Relaxed structures: Sr2TiZrO6

Hydrostatic pressure was applied to Sr2TiZrO6. The atoms and the lattice relaxed at each pressure.

Sr2TiZrO6 (P4/mmm), at 1.5 GPa, relaxed in PBEsol (Quantum ESPRESSO):
{"group": "P4/mmm", "cell": {"a": 4.021, "c": 7.974}, "sites": [["O", "2e", 0, 0.5, 0.5], ["O", "2f", 0, 0.5, 0], ["O", "2h", 0.5, 0.5, 0.2616], ["Sr", "2g", 0, 0, 0.2639], ["Ti", "1d", 0.5, 0.5, 0.5], ["Zr", "1c", 0.5, 0.5, 0]]}

Sr2TiZrO6 (P4/mmm), at 3 GPa, relaxed in PBEsol (Quantum ESPRESSO):
{"group": "P4/mmm", "cell": {"a": 4.01, "c": 7.953}, "sites": [["O", "2e", 0, 0.5, 0.5], ["O", "2f", 0, 0.5, 0], ["O", "2h", 0.5, 0.5, 0.2615], ["Sr", "2g", 0, 0, 0.2636], ["Ti", "1d", 0.5, 0.5, 0.5], ["Zr", "1c", 0.5, 0.5, 0]]}

Sr2TiZrO6 (P4/mmm), at 6 GPa, relaxed in PBEsol (Quantum ESPRESSO):
{"group": "P4/mmm", "cell": {"a": 3.988, "c": 7.911}, "sites": [["O", "2e", 0, 0.5, 0.5], ["O", "2f", 0, 0.5, 0], ["O", "2h", 0.5, 0.5, 0.2613], ["Sr", "2g", 0, 0, 0.2632], ["Ti", "1d", 0.5, 0.5, 0.5], ["Zr", "1c", 0.5, 0.5, 0]]}
